Monoclinic W3Mo2S10 from first principles

The starting structure is that of WS2 (R3m), with 2/5 of the W replaced by Mo in one ordered arrangement.

Structure relaxed by r2SCAN+D3(BJ) in our DFT code. Also run on that structure: the hybrid HSE06+D3(BJ) (our DFT code). Relaxed separately: rVV10 (our DFT code).

Computing times, on virtual CPUs of a shared AMD EPYC server
Method | k-points | One run
r2SCAN+D3(BJ) (our DFT code) | 8×8×8 | 2.7 min on 4 CPUs
r2SCAN+D3(BJ) (VASP) | 8×8×8 | not given
rVV10 (our DFT code) | 8×8×8 | 2.7 min on 4 CPUs
r2SCAN+D3(BJ)-ATM (our DFT code) | 8×8×8 | 3.4 min on 2 CPUs
HSE06+D3(BJ) (our DFT code) | 5×5×5 | 1.7 min on 6 CPUs
HISS (our DFT code) | 5×5×5 | 2 min on 6 CPUs
One run is the wall time to compute the 15-atom cell from scratch, at fixed geometry with those k-points, plus any analysis of its bands, orbitals and charges, which differs between methods.

Spin-orbit coupling is left out of the properties listed below, though the crystal holds W. The formation energy's elemental references include the S8 molecule.

The crystal is monoclinic (Cm). Its primitive cell in extended XYZ format, in Å:
15
Lattice="0 -3.1706 0 -6.2413 1.5853 -0.0411 -1.9269 1.5853 -13.5955" pbc="T T T"
S -1.811 0 -1.589
S -4.968 -1.585 -2.067
S -2.193 -1.585 -4.314
S -5.357 0 -4.791
S -2.581 0 -7.027
S -5.74 1.585 -7.505
S -2.966 -1.585 -9.752
S -6.127 0 -10.23
S -3.354 0 -12.473
S -6.511 1.585 -12.951
Mo -0.397 -1.585 -2.71
Mo -1.168 -1.585 -8.15
W -0.783 0 -5.442
W -1.554 0 -10.876
W -0.013 0 -0.006

At 0 K, rVV10 finds no imaginary vibration at the zone centre.

Band gap (eV): r2SCAN+D3(BJ) gives 1.08, HSE06+D3(BJ) gives 1.47, rVV10 gives 0.89
Formation energy (eV/atom): r2SCAN+D3(BJ) gives −1.028, rVV10 gives −0.929
Volume per atom (Å³): r2SCAN+D3(BJ) gives 17.92, rVV10 gives 18.53
Bulk modulus (GPa): rVV10 gives 59

In r2SCAN+D3(BJ) the gap is indirect; the valence edge is mainly S p, W d and Mo d; the conduction edge is mainly S p, Mo d and W d. The machine-learned potential PET-OMAD-S+D3(BJ) disagrees on the bulk modulus, giving 83 GPa.